Relaxed structures: Mg3Au

Films of Mg3Au with (0001) faces were cut to different thicknesses. Each has the bulk's composition, and bare surfaces. The in-plane lattice was held at the bulk's, and all atoms relaxed.

Mg3Au (P63/mmc), relaxed in PBEsol (VASP):
{"group": "P6_3/mmc", "cell": {"a": 4.646, "c": 8.495}, "sites": [["Au", "2c", "1/3", "2/3", 0.25], ["Mg", "2b", 0, 0, 0.25], ["Mg", "4f", "1/3", "2/3", 0.5767]]}

The (0001) surface of Mg3Au (P63/mmc), 4.2 Å film, relaxed in PBEsol (VASP):
4
Lattice="4.6457 0 0 -2.3229 4.0233 0 0 0 15.944" pbc="T T F"
Mg 2.323 1.341 6.564
Mg 0 0 7.972
Au 0 2.682 7.972
Mg 2.323 1.341 9.38

The (0001) surface of Mg3Au (P63/mmc), 8.5 Å film, relaxed in PBEsol (VASP):
8
Lattice="4.6457 0 0 -2.3229 4.0233 0 0 0 20.1916" pbc="T T F"
Mg 2.323 1.341 6.65
Au 0 2.682 7.934
Mg 0 0 8.074
Mg 2.323 1.341 9.515
Mg 0 2.682 10.676
Mg 0 0 12.117
Au 2.323 1.341 12.258
Mg 0 2.682 13.542

The (0001) surface of Mg3Au (P63/mmc), 12.7 Å film, relaxed in PBEsol (VASP):
12
Lattice="4.6457 0 0 -2.3229 4.0233 0 0 0 24.4392" pbc="T T F"
Mg 2.323 1.341 6.629
Mg 0 0 8.045
Au 0 2.682 7.973
Mg 2.323 1.341 9.498
Mg 0 2.682 10.76
Mg 0 0 12.22
Au 2.323 1.341 12.22
Mg 0 2.682 13.679
Mg 2.323 1.341 14.941
Mg 0 0 16.395
Au 0 2.682 16.466
Mg 2.323 1.341 17.81

The (0001) surface of Mg3Au (P63/mmc), 17.0 Å film, relaxed in PBEsol (VASP):
16
Lattice="4.6457 0 0 -2.3229 4.0233 0 0 0 28.6868" pbc="T T F"
Mg 2.323 1.341 6.623
Mg 0 0 8.043
Au 0 2.682 7.958
Mg 2.323 1.341 9.513
Mg 0 2.682 10.755
Mg 0 0 12.201
Au 2.323 1.341 12.243
Mg 0 2.682 13.683
Mg 2.323 1.341 15.004
Au 0 2.682 16.444
Mg 0 0 16.486
Mg 2.323 1.341 17.931
Mg 0 2.682 19.173
Mg 0 0 20.644
Au 2.323 1.341 20.729
Mg 0 2.682 22.064
